Ni2Ti2N3F3 (R3)

The starting structure is that of NiTiO3 (R-3), with O replaced by equal parts of N and F in one ordered arrangement.

Method
Structure relaxed by PBE in the program VASP.

Computing times, on virtual CPUs of a shared server
Method | k-points | One run
PBE (VASP) | 6×6×6 | 2.9 min on 4 CPUs
One run is the wall time to compute the 10-atom cell from scratch, at fixed geometry with those k-points, plus any analysis of its bands, orbitals and charges, which differs between methods.

Bulk Ni2Ti2N3F3 was computed with parallel spins. At its relaxed geometry under PBE, one antiparallel start ends within 15 meV per magnetic atom, so the true order is left open.

Properties
Property | PBE
Band gap (eV) | 0.27
Formation energy (eV/atom) | −1.359
Spin moment per atom (μB) | 0.40
Volume per atom (Å³) | 11.48

The PBE gap is so narrow that the bands may be crossed or inverted. The machine-learned potential SevenNet-0 has no result, as it relaxes the parent to another structure.

Structure
The crystal is trigonal (R3). Its primitive cell in extended XYZ format, in Å:
10
Lattice="-2.5864 -1.4933 -4.9554 0 2.9866 -4.9554 2.5864 -1.4933 -4.9554" pbc="T T T"
N -0.852 -1.634 -6.21
N 1.841 0.08 -6.21
N -0.989 1.555 -6.21
F 0.861 1.603 -8.524
F -1.818 -0.056 -8.524
F 0.957 -1.547 -8.524
Ti 0 0 -12.305
Ti 0 0 -2.064
Ni 0 0 -5.883
Ni 0 0 -9.878